Relaxed structures: MoFe2Pt3

In MoFe2Pt3, a fraction x of the Mo atoms was replaced by W. Every composition used one cell of 12 atoms with 2 of these sites, and the atoms and the lattice relaxed.

MoFe2Pt3 (P4/mmm), spin-polarized, relaxed in r2SCAN (VASP):
{"group": "P4/mmm", "cell": {"a": 2.73, "c": 11.548}, "sites": [["Fe", "2g", 0, 0, 0.339], ["Mo", "1a", 0, 0, 0], ["Pt", "1d", 0.5, 0.5, 0.5], ["Pt", "2h", 0.5, 0.5, 0.1729]]}

MoWFe4Pt6 (I4/mmm), spin-polarized, relaxed in PBEsol (VASP):
{"group": "I4/mmm", "cell": {"a": 3.828, "c": 22.856}, "sites": [["Fe", "4e", 0, 0, 0.1698], ["Fe", "4e", 0, 0, 0.3303], ["Mo", "2b", 0, 0, 0.5], ["Pt", "4d", 0, 0.5, 0.25], ["Pt", "8g", 0, 0.5, 0.087], ["W", "2a", 0, 0, 0]]}

WFe2Pt3 (P4/mmm), spin-polarized, relaxed in r2SCAN (VASP):
{"group": "P4/mmm", "cell": {"a": 2.735, "c": 11.556}, "sites": [["Fe", "2g", 0, 0, 0.3395], ["Pt", "1d", 0.5, 0.5, 0.5], ["Pt", "2h", 0.5, 0.5, 0.1726], ["W", "1a", 0, 0, 0]]}

WFe2Pt3 (P4/mmm), spin-polarized, relaxed in PBEsol (VASP):
{"group": "P4/mmm", "cell": {"a": 2.71, "c": 11.432}, "sites": [["Fe", "2g", 0, 0, 0.3399], ["Pt", "1d", 0.5, 0.5, 0.5], ["Pt", "2h", 0.5, 0.5, 0.1739], ["W", "1a", 0, 0, 0]]}
